Trigonal Rh3P3I5Cl from first principles

This crystal was modelled from RhPCl2 (P3m1) by replacing 83.3% of the Cl by I in an ordered pattern.

Method
The geometry is from r2SCAN+D3(BJ) (our DFT code, 500 eV cutoff) under symmetry constraints. Values from the hybrid HSE06+D3(BJ) (VASP), rVV10 (Quantum ESPRESSO) and the machine-learned potential MACE-MPA-0+D3(BJ) follow a separate relaxation.

Computing times, on virtual CPUs of a shared AMD EPYC server
Method | k-points | One run
r2SCAN+D3(BJ) (our DFT code) | 5×5×3 | 81 s on 1 CPU
r2SCAN+D3(BJ) (VASP) | 5×5×3 | not given
rVV10 (Quantum ESPRESSO) | 5×5×3 | not given
r2SCAN+rVV10 (VASP) | 5×5×3 | not given
M08-HX (VASP) | 3×3×2 | not given
HSE06+D3(BJ) (VASP) | 3×3×2 | not given
MACE-MPA-0+D3(BJ) | n/a | under 1 s on 1 CPU
One run is the wall time to compute the 12-atom cell from scratch, at fixed geometry with those k-points, plus any analysis of its bands, orbitals and charges, which differs between methods. Semilocal runs correct the energies, forces and stresses of HSE06+D3(BJ) (VASP) for a coarse k-mesh, and a single run's time leaves them out.

Spin-orbit coupling is left out of the properties listed below, though the crystal holds I. The formation energy's elemental references include the I2 molecule and orthorhombic P. HSE06+D3(BJ) (VASP): In tests on layered crystals, this functional made a layer's own lattice about 1% too small, and put the layers about 3% too close. The HSE06+D3(BJ) k-mesh is coarse, which can put its gap about 0.1 eV off.

Structure
Trigonal, P31m (No. 157), with a = 6.389 Å, c = 8.432 Å
P 3c (0, 0.6636, 0.115)
I 3c (0, 0.6666, 0.399), 2b (1/3, 2/3, 0.786)
Cl 1a (0, 0, 0.823)
Rh 3c (0, 0.3308, 0.998)

Properties
Property | r2SCAN+D3(BJ) | HSE06+D3(BJ) | rVV10 | MACE-MPA-0+D3(BJ)
Band gap (eV) | 0.06 | 0.56 | 0.00 | n/a
Formation energy (eV/atom) | −0.568 | −0.675 | −0.554 | −0.594
Volume per atom (Å³) | 24.84 | 23.49 | 25.70 | 25.12
Bulk modulus (GPa) | n/a | n/a | n/a | 40
Shear modulus (GPa) | n/a | n/a | n/a | 17

The r2SCAN+D3(BJ) gap is so narrow that the bands may be crossed or inverted. M08-HX typically makes a semiconductor's gap 2.1 eV too wide. The hybrid M08-HX in the program VASP disagrees on the band gap, giving 3.00 eV.

Stability
At 0 K, r2SCAN+D3(BJ) finds no imaginary vibration at the zone centre. Its r2SCAN+D3(BJ) energy of mixing from RhPCl2 and RhPI2 in the P3m1 structure is +12 meV/atom.